Computed properties of RhCu3Al8 (C2)

The starting structure is that of Al2Cu (I4/mcm), with 1/4 of the Cu replaced by Rh in one ordered arrangement.

Method
The geometry is from LDA (VASP, 500 eV cutoff) under symmetry constraints. Values from the machine-learned potential MACE-MPA-0 follow a separate relaxation.

Computing times, on virtual CPUs of a shared server
Method | k-points | One run
LDA (VASP) | 8×8×5 | 3.1 min on 6 CPUs
MACE-MPA-0 | n/a | under 1 s on 1 CPU
One run is the wall time to compute the 12-atom cell from scratch, at fixed geometry with those k-points, plus any analysis of its bands, orbitals and charges, which differs between methods.

The density of states is a broadened average over interpolated bands, and can be 20% or more from the value at the Fermi level itself.

Properties
Formation energy (eV/atom): LDA gives −0.323, MACE-MPA-0 gives −0.321
Volume per atom (Å³): LDA gives 14.36, MACE-MPA-0 gives 15.07
Bulk modulus (GPa): MACE-MPA-0 gives 117
Density of states within 0.4 eV of E_F (states/eV per atom): LDA gives 0.36

It has no band gap in LDA.

Stability
At 0 K, MACE-MPA-0 finds no imaginary vibration in a supercell of 48 atoms.

Structure
The crystal is monoclinic (C2). Its primitive cell in fractional coordinates:
a, b, c = 4.832, 4.832, 7.771 Å; α, β, γ = 99.61°, 99.61°, 76.36°
Al 0.7403 0.6679 0.0453
Al 0.3321 0.2597 0.9547
Al 0.1619 0.7383 0.795
Al 0.7613 0.3255 0.7093
Al 0.2362 0.1698 0.5439
Al 0.8302 0.7638 0.4561
Al 0.6745 0.2387 0.2907
Al 0.2617 0.8381 0.205
Cu 0.3777 0.6223 0.5
Cu 0.6154 0.8676 0.7399
Cu 0.1324 0.3846 0.2601
Rh 0.8763 0.1237 0